Relaxed structures: TiWNi2Si2

Hydrostatic pressure was applied to TiWNi2Si2. The atoms and the lattice relaxed at each pressure.

TiWNi2Si2 (P21/m), relaxed in PBEsol (VASP):
{"group": "P2_1/m", "cell": {"a": 6.055, "b": 3.619, "c": 6.908, "beta": 91.18}, "sites": [["Ni", "2e", 0.1463, 0.25, 0.5621], ["Ni", "2e", 0.3463, 0.75, 0.0673], ["Si", "2e", 0.2263, 0.75, 0.3793], ["Si", "2e", 0.2773, 0.25, 0.8791], ["Ti", "2e", 0.4785, 0.75, 0.6812], ["W", "2e", 0.021, 0.25, 0.168]]}

TiWNi2Si2 (P21/m), at 2.5 GPa, relaxed in r2SCAN (VASP):
{"group": "P2_1/m", "cell": {"a": 6.064, "b": 3.609, "c": 6.905, "beta": 91.15}, "sites": [["Ni", "2e", 0.1463, 0.25, 0.5623], ["Ni", "2e", 0.3479, 0.75, 0.0676], ["Si", "2e", 0.225, 0.75, 0.3789], ["Si", "2e", 0.2771, 0.25, 0.8796], ["Ti", "2e", 0.478, 0.75, 0.6807], ["W", "2e", 0.0204, 0.25, 0.1676]]}

TiWNi2Si2 (P21/m), at 2.5 GPa, relaxed in PBEsol (VASP):
{"group": "P2_1/m", "cell": {"a": 6.032, "b": 3.606, "c": 6.884, "beta": 91.12}, "sites": [["Ni", "2e", 0.1465, 0.25, 0.5621], ["Ni", "2e", 0.3466, 0.75, 0.0671], ["Si", "2e", 0.2266, 0.75, 0.3793], ["Si", "2e", 0.2773, 0.25, 0.8789], ["Ti", "2e", 0.4784, 0.75, 0.681], ["W", "2e", 0.021, 0.25, 0.1684]]}

TiWNi2Si2 (P21/m), at 5 GPa, relaxed in r2SCAN (VASP):
{"group": "P2_1/m", "cell": {"a": 6.041, "b": 3.597, "c": 6.882, "beta": 91.1}, "sites": [["Ni", "2e", 0.1465, 0.25, 0.5623], ["Ni", "2e", 0.3481, 0.75, 0.0675], ["Si", "2e", 0.2253, 0.75, 0.379], ["Si", "2e", 0.2772, 0.25, 0.8795], ["Ti", "2e", 0.4781, 0.75, 0.6806], ["W", "2e", 0.0204, 0.25, 0.1681]]}

TiWNi2Si2 (P21/m), at 5 GPa, relaxed in PBEsol (VASP):
{"group": "P2_1/m", "cell": {"a": 6.009, "b": 3.594, "c": 6.86, "beta": 91.07}, "sites": [["Ni", "2e", 0.1466, 0.25, 0.5622], ["Ni", "2e", 0.3468, 0.75, 0.067], ["Si", "2e", 0.227, 0.75, 0.3794], ["Si", "2e", 0.2773, 0.25, 0.8788], ["Ti", "2e", 0.4784, 0.75, 0.6809], ["W", "2e", 0.021, 0.25, 0.1689]]}

TiWNi2Si2 (P21/m), at 7.5 GPa, relaxed in r2SCAN (VASP):
{"group": "P2_1/m", "cell": {"a": 6.019, "b": 3.585, "c": 6.859, "beta": 91.05}, "sites": [["Ni", "2e", 0.1467, 0.25, 0.5623], ["Ni", "2e", 0.3482, 0.75, 0.0673], ["Si", "2e", 0.2256, 0.75, 0.3791], ["Si", "2e", 0.2772, 0.25, 0.8794], ["Ti", "2e", 0.4781, 0.75, 0.6805], ["W", "2e", 0.0204, 0.25, 0.1686]]}

TiWNi2Si2 (P21/m), at 7.5 GPa, relaxed in PBEsol (VASP):
{"group": "P2_1/m", "cell": {"a": 5.987, "b": 3.583, "c": 6.838, "beta": 91.03}, "sites": [["Ni", "2e", 0.1468, 0.25, 0.5622], ["Ni", "2e", 0.347, 0.75, 0.0669], ["Si", "2e", 0.2274, 0.75, 0.3795], ["Si", "2e", 0.2774, 0.25, 0.8786], ["Ti", "2e", 0.4784, 0.75, 0.6808], ["W", "2e", 0.021, 0.25, 0.1693]]}

TiWNi2Si2 (P21/m), at 10 GPa, relaxed in r2SCAN (VASP):
{"group": "P2_1/m", "cell": {"a": 5.999, "b": 3.574, "c": 6.838, "beta": 91.01}, "sites": [["Ni", "2e", 0.1468, 0.25, 0.5624], ["Ni", "2e", 0.3484, 0.75, 0.0672], ["Si", "2e", 0.2259, 0.75, 0.3792], ["Si", "2e", 0.2772, 0.25, 0.8792], ["Ti", "2e", 0.4781, 0.75, 0.6804], ["W", "2e", 0.0204, 0.25, 0.1689]]}

TiWNi2Si2 (P21/m), at 10 GPa, relaxed in PBEsol (VASP):
{"group": "P2_1/m", "cell": {"a": 5.967, "b": 3.572, "c": 6.817, "beta": 90.99}, "sites": [["Ni", "2e", 0.1469, 0.25, 0.5622], ["Ni", "2e", 0.3472, 0.75, 0.0667], ["Si", "2e", 0.2277, 0.75, 0.3795], ["Si", "2e", 0.2774, 0.25, 0.8785], ["Ti", "2e", 0.4784, 0.75, 0.6807], ["W", "2e", 0.021, 0.25, 0.1697]]}
